Trigonal Sn2Ge5C from first principles

Sn2Ge5C was derived from Sn2Ge5Si (R3m; itself made from Ge by substitution) by replacing Si by C.

We optimised the atoms and lattice with plane-wave r2SCAN in VASP, keeping the symmetry. For comparison we relaxed it with the machine-learned potential PET-OMat-S.

Computing times, on virtual CPUs of a shared Intel Xeon server
Method | k-points | One run
r2SCAN (VASP) | 9×9×9 | 3.1 min on 8 CPUs
r2SCAN+rVV10 (VASP) | 9×9×9 | 7.5 min on 4 CPUs
PET-OMat-S | n/a | under 1 s on 1 CPU
One run is the wall time to compute the 8-atom cell from scratch, at fixed geometry with those k-points, plus any analysis of its bands, orbitals and charges, which differs between methods.

The formation energy's elemental references include diamond-cubic C. The hardness isn't simulated, but is estimated as 0.151 times the shear modulus, by Teter's empirical rule. In tests on known covalent crystals, that was typically within 20% of the measured hardness, and at times 50% off. It leaves out the hardening of real samples by alloying, dopants and other defects.

The crystal is trigonal (R3m). Its primitive cell in POSCAR format:
Sn2Ge5C
1.0
1.9896 3.446 0
-1.9896 3.446 0
0 -2.2974 13.1493
C Ge Sn
1 5 2
Direct
0.2558 0.2558 0.7673
0.9948 0.9948 0.9845
0.3066 0.3066 0.9197
0.5061 0.5061 0.5184
0.7449 0.7449 0.2347
0.057 0.057 0.1709
0.573 0.573 0.7191
0.8118 0.8118 0.4354

Property | r2SCAN | PET-OMat-S
Formation energy (eV/atom) | 0.310 | 0.306
Volume per atom (Å³) | 22.54 | 23.35
Bulk modulus (GPa) | n/a | 59
Vickers hardness estimate (GPa) | n/a | 5.6

It has no band gap in r2SCAN, and the states at the Fermi level are mainly Ge p and Sn p. The tight-binding model GFN1-xTB disagrees on the Vickers hardness estimate, giving 3.5 GPa. Local-orbital LDA in the program CP2K disagrees on the Vickers hardness estimate, giving 7.5 GPa.

At 0 K, local-orbital LDA in the program CP2K finds no imaginary vibration at the zone centre. In r2SCAN it is unstable against its elements.